Relaxed structures: AgSnBi

One point defect at a time was put into AgSnBi: Sn vacancy; Ag-on-Sn antisite; Ag interstitial. The perfect cell has 24 atoms. Its lattice was held, and the atoms relaxed.

AgSnBi (R-3m), relaxed in PBEsol:
{"group": "R-3m", "cell": {"a": 4.479, "c": 29.009}, "sites": [["Ag", "6c", 0, 0, 0.1896], ["Bi", "6c", 0, 0, 0.2921], ["Sn", "6c", 0, 0, 0.0949]]}

A neutral Sn vacancy in AgSnBi (R-3m), 24-atom cell, relaxed in r2SCAN:
{"group": "R3m", "cell": {"a": 9.02, "c": 30.071}, "sites": [["Ag", "3a", 0, 0, 0.1884], ["Ag", "3a", 0, 0, 0.8103], ["Ag", "9b", 0.0027, 0.5014, 0.1858], ["Ag", "9b", 0.0127, 0.5064, 0.8122], ["Bi", "3a", 0, 0, 0.2974], ["Bi", "3a", 0, 0, 0.7134], ["Bi", "9b", 0.0365, 0.5182, 0.7163], ["Bi", "9b", 0.1668, 0.3336, 0.6189], ["Sn", "3a", 0, 0, 0.9023], ["Sn", "9b", 0.0097, 0.5048, 0.093], ["Sn", "9b", 0.0129, 0.5064, 0.9048]]}

A neutral Sn vacancy in AgSnBi (R-3m), 24-atom cell, relaxed in PBEsol:
{"group": "R3m", "cell": {"a": 8.958, "c": 29.009}, "sites": [["Ag", "3a", 0, 0, 0.3165], ["Ag", "3a", 0, 0, 0.6906], ["Ag", "9b", 0.0015, 0.5008, 0.6898], ["Ag", "9b", 0.1673, 0.3347, 0.6449], ["Bi", "3a", 0, 0, 0.1905], ["Bi", "3a", 0, 0, 0.7913], ["Bi", "9b", 0.1692, 0.3383, 0.544], ["Bi", "9b", 0.1847, 0.3695, 0.1229], ["Sn", "3a", 0, 0, 0.5955], ["Sn", "9b", 0.17, 0.34, 0.7406], ["Sn", "9b", 0.1788, 0.3576, 0.928]]}

A neutral Ag-on-Sn antisite in AgSnBi (R-3m), 24-atom cell, relaxed in r2SCAN:
{"group": "R3m", "cell": {"a": 9.02, "c": 30.071}, "sites": [["Ag", "3a", 0, 0, 0.0972], ["Ag", "3a", 0, 0, 0.191], ["Ag", "3a", 0, 0, 0.8109], ["Ag", "9b", 0.0035, 0.5017, 0.1865], ["Ag", "9b", 0.015, 0.5075, 0.8119], ["Bi", "3a", 0, 0, 0.2936], ["Bi", "3a", 0, 0, 0.7135], ["Bi", "9b", 0.0173, 0.5087, 0.7141], ["Bi", "9b", 0.1668, 0.3335, 0.6194], ["Sn", "3a", 0, 0, 0.9027], ["Sn", "9b", 0.0071, 0.5036, 0.9043], ["Sn", "9b", 0.0079, 0.504, 0.0942]]}

A neutral Ag-on-Sn antisite in AgSnBi (R-3m), 24-atom cell, relaxed in PBEsol:
{"group": "R3m", "cell": {"a": 8.958, "c": 29.009}, "sites": [["Ag", "3a", 0, 0, 0.3079], ["Ag", "3a", 0, 0, 0.4038], ["Ag", "3a", 0, 0, 0.6909], ["Ag", "9b", 0.168, 0.3361, 0.6451], ["Ag", "9b", 0.1726, 0.3451, 0.023], ["Bi", "3a", 0, 0, 0.2008], ["Bi", "3a", 0, 0, 0.7913], ["Bi", "9b", 0.1671, 0.3341, 0.5429], ["Bi", "9b", 0.177, 0.3539, 0.1238], ["Sn", "3a", 0, 0, 0.5964], ["Sn", "9b", 0.1702, 0.3405, 0.74], ["Sn", "9b", 0.1703, 0.3406, 0.9282]]}

A neutral Ag interstitial in AgSnBi (R-3m), 24-atom cell, relaxed in r2SCAN:
25
Lattice="-9.0199 0 0 -4.5099 -7.8114 0 -4.5099 -2.6038 10.0237" pbc="T T T"
Bi -11.248 -6.598 1.311
Bi -8.844 -2.432 1.309
Bi -6.647 -6.476 1.449
Bi -4.287 -2.63 1.402
Sn -10.98 -3.977 2.764
Sn -8.935 -7.829 2.879
Sn -6.618 -3.816 2.877
Sn -13.499 -7.73 3.147
Ag -11.077 -6.613 4.327
Ag -8.747 -2.58 4.324
Ag -4.193 -2.683 4.42
Ag -7.002 -6.269 4.454
Ag -15.354 -8.88 5.351
Ag -13.429 -5.543 5.357
Ag -10.953 -3.993 5.583
Ag -8.983 -7.927 5.727
Ag -6.554 -3.721 5.725
Sn -11.159 -6.582 7.124
Sn -8.814 -2.52 7.121
Sn -6.674 -6.458 7.252
Sn -4.289 -2.628 7.277
Bi -13.415 -7.781 8.634
Bi -10.981 -3.976 8.625
Bi -8.906 -7.805 8.795
Bi -6.626 -3.854 8.794

A neutral Ag interstitial in AgSnBi (R-3m), 24-atom cell, relaxed in PBEsol:
25
Lattice="-8.9582 0 0 -4.4791 -7.758 0 -4.4791 -2.586 9.6696" pbc="T T T"
Bi -11.181 -6.611 1.134
Bi -8.737 -2.376 1.135
Bi -4.204 -2.644 1.219
Bi -6.607 -6.427 1.29
Sn -10.85 -3.98 2.607
Sn -8.863 -7.805 2.757
Sn -6.544 -3.784 2.758
Sn -13.436 -7.657 3.088
Ag -10.995 -6.522 4.111
Ag -8.722 -2.581 4.113
Ag -4.175 -2.664 4.2
Ag -6.959 -6.226 4.276
Ag -15.301 -8.84 5.186
Ag -13.345 -5.454 5.179
Ag -10.888 -3.959 5.421
Ag -8.955 -7.869 5.568
Ag -6.533 -3.674 5.569
Sn -11.145 -6.568 6.883
Sn -8.757 -2.435 6.884
Sn -6.635 -6.412 7.042
Sn -4.197 -2.647 7.034
Bi -10.828 -3.995 8.424
Bi -13.356 -7.707 8.532
Bi -8.872 -7.775 8.582
Bi -6.571 -3.794 8.584
